Relaxed structures: TaNbVC2

In TaNbVC2, one C atom in 14 (next to 3 Ta and 3 V) was replaced by B, Si or P. All runs used one cell of 35 atoms, in which the atoms and the lattice relaxed.

TaNbVC2 (R3m), relaxed in r2SCAN:
{"group": "R3m", "cell": {"a": 3.091, "c": 21.66}, "sites": [["C", "3a", 0, 0, 0.3884], ["C", "3a", 0, 0, 0.6118], ["Nb", "3a", 0, 0, 0.2238], ["Ta", "3a", 0, 0, 0.7761], ["V", "3a", 0, 0, 0.9999]]}

TaNbVC2 (R3m), relaxed in HSE06:
{"group": "R3m", "cell": {"a": 3.076, "c": 21.528}, "sites": [["C", "3a", 0, 0, 0.3877], ["C", "3a", 0, 0, 0.6122], ["Nb", "3a", 0, 0, 0.2243], ["Ta", "3a", 0, 0, 0.776], ["V", "3a", 0, 0, 0.9999]]}

B substituting for C (next to 3 Ta and 3 V) in TaNbVC2 (R3m), 1 in 14, relaxed in r2SCAN:
{"group": "R3", "cell": {"a": 8.194, "c": 21.666}, "sites": [["B", "3a", 0, 0, 0.4705], ["C", "3a", 0, 0, 0.2453], ["C", "9b", 0.0475, 0.8097, 0.1354], ["C", "9b", 0.0479, 0.8098, 0.9121], ["C", "9b", 0.1424, 0.4282, 0.2452], ["C", "9b", 0.143, 0.4292, 0.4686], ["Nb", "3a", 0, 0, 0.6327], ["Nb", "9b", 0.048, 0.8099, 0.2999], ["Nb", "9b", 0.1431, 0.4286, 0.6334], ["Ta", "3a", 0, 0, 0.0811], ["Ta", "9b", 0.0467, 0.8087, 0.7477], ["Ta", "9b", 0.1405, 0.4258, 0.0803], ["V", "3a", 0, 0, 0.8571], ["V", "9b", 0.0485, 0.8063, 0.5244], ["V", "9b", 0.1428, 0.4286, 0.8572]]}

B substituting for C (next to 3 Ta and 3 V) in TaNbVC2 (R3m), 1 in 14, relaxed in PBEsol:
{"group": "R3", "cell": {"a": 8.141, "c": 21.531}, "sites": [["B", "3a", 0, 0, 0.672], ["C", "3a", 0, 0, 0.8978], ["C", "9b", 0.0473, 0.2376, 0.3405], ["C", "9b", 0.0475, 0.2384, 0.5646], ["C", "9b", 0.143, 0.7142, 0.6738], ["C", "9b", 0.1433, 0.7147, 0.8976], ["Nb", "3a", 0, 0, 0.5104], ["Nb", "9b", 0.0479, 0.2381, 0.1763], ["Nb", "9b", 0.1433, 0.7148, 0.5098], ["Ta", "3a", 0, 0, 0.0617], ["Ta", "9b", 0.0481, 0.241, 0.7293], ["Ta", "9b", 0.1421, 0.7134, 0.0618], ["V", "3a", 0, 0, 0.2857], ["V", "9b", 0.0475, 0.2381, 0.9523], ["V", "9b", 0.1389, 0.7153, 0.2849]]}

B substituting for C (next to 3 Ta and 3 V) in TaNbVC2 (R3m), 1 in 14, relaxed in HSE06:
{"group": "R3", "cell": {"a": 8.154, "c": 21.534}, "sites": [["B", "3a", 0, 0, 0.9573], ["C", "3a", 0, 0, 0.1836], ["C", "9b", 0.0473, 0.2376, 0.6259], ["C", "9b", 0.0475, 0.2385, 0.8504], ["C", "9b", 0.143, 0.7145, 0.1834], ["C", "9b", 0.143, 0.7142, 0.9592], ["Nb", "3a", 0, 0, 0.7965], ["Nb", "9b", 0.0477, 0.2381, 0.4623], ["Nb", "9b", 0.1433, 0.7148, 0.7958], ["Ta", "3a", 0, 0, 0.3472], ["Ta", "9b", 0.0481, 0.2408, 0.0147], ["Ta", "9b", 0.1422, 0.7134, 0.3474], ["V", "3a", 0, 0, 0.5715], ["V", "9b", 0.0476, 0.238, 0.238], ["V", "9b", 0.139, 0.7152, 0.5707]]}

Si substituting for C (next to 3 Ta and 3 V) in TaNbVC2 (R3m), 1 in 14, relaxed in r2SCAN:
{"group": "R3", "cell": {"a": 8.288, "c": 21.651}, "sites": [["C", "3a", 0, 0, 0.1827], ["C", "9b", 0.0484, 0.2345, 0.6278], ["C", "9b", 0.0485, 0.2427, 0.8514], ["C", "9b", 0.1408, 0.71, 0.9606], ["C", "9b", 0.1512, 0.7216, 0.1813], ["Nb", "3a", 0, 0, 0.8032], ["Nb", "9b", 0.048, 0.2385, 0.4613], ["Nb", "9b", 0.1437, 0.7152, 0.7952], ["Si", "3a", 0, 0, 0.9419], ["Ta", "3a", 0, 0, 0.3469], ["Ta", "9b", 0.0495, 0.2464, 0.0156], ["Ta", "9b", 0.1456, 0.716, 0.3495], ["V", "3a", 0, 0, 0.5717], ["V", "9b", 0.0456, 0.2367, 0.2379], ["V", "9b", 0.1093, 0.7238, 0.5707]]}

Si substituting for C (next to 3 Ta and 3 V) in TaNbVC2 (R3m), 1 in 14, relaxed in PBEsol:
{"group": "R3", "cell": {"a": 8.234, "c": 21.501}, "sites": [["C", "3a", 0, 0, 0.183], ["C", "9b", 0.0479, 0.2343, 0.6274], ["C", "9b", 0.0482, 0.2411, 0.8524], ["C", "9b", 0.1412, 0.7103, 0.9604], ["C", "9b", 0.1524, 0.7226, 0.1812], ["Nb", "3a", 0, 0, 0.8031], ["Nb", "9b", 0.0488, 0.2394, 0.4614], ["Nb", "9b", 0.144, 0.7154, 0.7955], ["Si", "3a", 0, 0, 0.9405], ["Ta", "3a", 0, 0, 0.3472], ["Ta", "9b", 0.0494, 0.2458, 0.0155], ["Ta", "9b", 0.1454, 0.7159, 0.3494], ["V", "3a", 0, 0, 0.5714], ["V", "9b", 0.0457, 0.2369, 0.2381], ["V", "9b", 0.1088, 0.7241, 0.5701]]}

Si substituting for C (next to 3 Ta and 3 V) in TaNbVC2 (R3m), 1 in 14, relaxed in HSE06:
{"group": "R3", "cell": {"a": 8.247, "c": 21.512}, "sites": [["C", "3a", 0, 0, 0.1026], ["C", "9b", 0.0432, 0.8073, 0.9922], ["C", "9b", 0.0556, 0.8187, 0.7711], ["C", "9b", 0.1406, 0.4254, 0.0999], ["C", "9b", 0.1478, 0.4327, 0.3251], ["Nb", "3a", 0, 0, 0.4823], ["Nb", "9b", 0.0485, 0.8102, 0.1566], ["Nb", "9b", 0.1423, 0.428, 0.4904], ["Si", "3a", 0, 0, 0.3483], ["Ta", "3a", 0, 0, 0.9388], ["Ta", "9b", 0.05, 0.8128, 0.6025], ["Ta", "9b", 0.1382, 0.4224, 0.9377], ["V", "3a", 0, 0, 0.714], ["V", "9b", 0.0491, 0.6093, 0.0485], ["V", "9b", 0.1431, 0.4299, 0.7142]]}

P substituting for C (next to 3 Ta and 3 V) in TaNbVC2 (R3m), 1 in 14, relaxed in r2SCAN:
{"group": "R3", "cell": {"a": 8.27, "c": 21.706}, "sites": [["C", "3a", 0, 0, 0.8173], ["C", "9b", 0.0444, 0.8079, 0.7065], ["C", "9b", 0.053, 0.8155, 0.4849], ["C", "9b", 0.1386, 0.4239, 0.8169], ["C", "9b", 0.1459, 0.4318, 0.0393], ["Nb", "3a", 0, 0, 0.1993], ["Nb", "9b", 0.0484, 0.8102, 0.8716], ["Nb", "9b", 0.1435, 0.4292, 0.2053], ["P", "3a", 0, 0, 0.0495], ["Ta", "3a", 0, 0, 0.6537], ["Ta", "9b", 0.0484, 0.8115, 0.3178], ["Ta", "9b", 0.1334, 0.4161, 0.6501], ["V", "3a", 0, 0, 0.4283], ["V", "9b", 0.0556, 0.7845, 0.0958], ["V", "9b", 0.1433, 0.429, 0.4291]]}

P substituting for C (next to 3 Ta and 3 V) in TaNbVC2 (R3m), 1 in 14, relaxed in PBEsol:
{"group": "R3", "cell": {"a": 8.217, "c": 21.551}, "sites": [["C", "3a", 0, 0, 0.2455], ["C", "9b", 0.0446, 0.8082, 0.1353], ["C", "9b", 0.0537, 0.8165, 0.9135], ["C", "9b", 0.1394, 0.4248, 0.2446], ["C", "9b", 0.1457, 0.432, 0.4682], ["Nb", "3a", 0, 0, 0.6276], ["Nb", "9b", 0.0483, 0.8104, 0.2999], ["Nb", "9b", 0.1435, 0.4286, 0.6338], ["P", "3a", 0, 0, 0.4792], ["Ta", "3a", 0, 0, 0.0819], ["Ta", "9b", 0.0481, 0.8112, 0.7463], ["Ta", "9b", 0.1338, 0.4167, 0.0788], ["V", "3a", 0, 0, 0.8571], ["V", "9b", 0.0558, 0.784, 0.5248], ["V", "9b", 0.1432, 0.4289, 0.8574]]}

P substituting for C (next to 3 Ta and 3 V) in TaNbVC2 (R3m), 1 in 14, relaxed in HSE06:
{"group": "R3", "cell": {"a": 8.24, "c": 21.522}, "sites": [["C", "3a", 0, 0, 0.8171], ["C", "9b", 0.0438, 0.8075, 0.7068], ["C", "9b", 0.054, 0.8169, 0.4851], ["C", "9b", 0.1378, 0.4228, 0.8161], ["C", "9b", 0.147, 0.4327, 0.0395], ["Nb", "3a", 0, 0, 0.1968], ["Nb", "9b", 0.0481, 0.81, 0.8711], ["Nb", "9b", 0.1433, 0.4293, 0.2048], ["P", "3a", 0, 0, 0.0556], ["Ta", "3a", 0, 0, 0.6536], ["Ta", "9b", 0.0492, 0.8123, 0.3169], ["Ta", "9b", 0.1359, 0.4192, 0.6516], ["V", "3a", 0, 0, 0.4282], ["V", "9b", 0.0564, 0.6099, 0.762], ["V", "9b", 0.1445, 0.429, 0.4289]]}
